Eu2SnTiO6 (P4/mmm)

This crystal was built from Eu2ZrTiO6 (P4/mmm; itself made from EuTiO3 by substitution) by replacing Zr by Sn.

How was it computed?
Structure relaxed by PBEsol in the program VASP. Relaxed separately: the machine-learned potential MACE-MPA-0.

Computing times, on virtual CPUs of a shared server
Method | k-points | One run
PBEsol (VASP) | 7×7×4 | 3.9 min on 16 CPUs
MACE-MPA-0 | n/a | under 1 s on 1 CPU
One run is the wall time to compute the 10-atom cell from scratch, at fixed geometry with those k-points, plus any analysis of its bands, orbitals and charges, which differs between methods.

A machine-learned potential finds that this structure, once disturbed, distorts and gains at least 59 meV per atom. The density of states is a broadened average over interpolated bands, and can be 20% or more from the value at the Fermi level itself. The orbitals' densities at the program's own Fermi level add up to more than the PBEsol density of states. Two such values in three are over 10% too low, and some by half. PBEsol often misses the gap of magnetic compounds like this one. PBEsol: Without U the 4f levels lie too near the Fermi level. The spins were started parallel, and another order may lie lower.

Where are the atoms?
The crystal is tetragonal, P4/mmm (No. 123), with a = 3.978 Å, c = 7.925 Å. Its sites are O 2h (1/2, 1/2, 0.242), 2f (0, 1/2, 0), 2e (0, 1/2, 1/2); Ti 1c (1/2, 1/2, 0); Sn 1d (1/2, 1/2, 1/2); Eu 2g (0, 0, 0.231).

What is known of its stability?
At 0 K, MACE-MPA-0 finds it unstable, with imaginary vibration at the zone centre (down to 44i cm⁻¹).

What does the calculation predict?
Property | PBEsol | MACE-MPA-0
Formation energy (eV/atom) | −2.758 | −2.784
Spin moment per atom (μB) | 1.37 | n/a
Volume per atom (Å³) | 12.54 | 13.05
Bulk modulus (GPa) | n/a | 164
Density of states at E_F (states/eV per atom) | 0.46 | n/a

It has no band gap in PBEsol, and the states at the Fermi level are mainly Eu f. With 10×10×5 k-points in place of 7×7×4, PBEsol gives a density of states at E_F of 0.50 states/eV per atom. Local-orbital PBEsol in the program PySCF disagrees on the density of states at E_F, giving 0.20 states/eV per atom.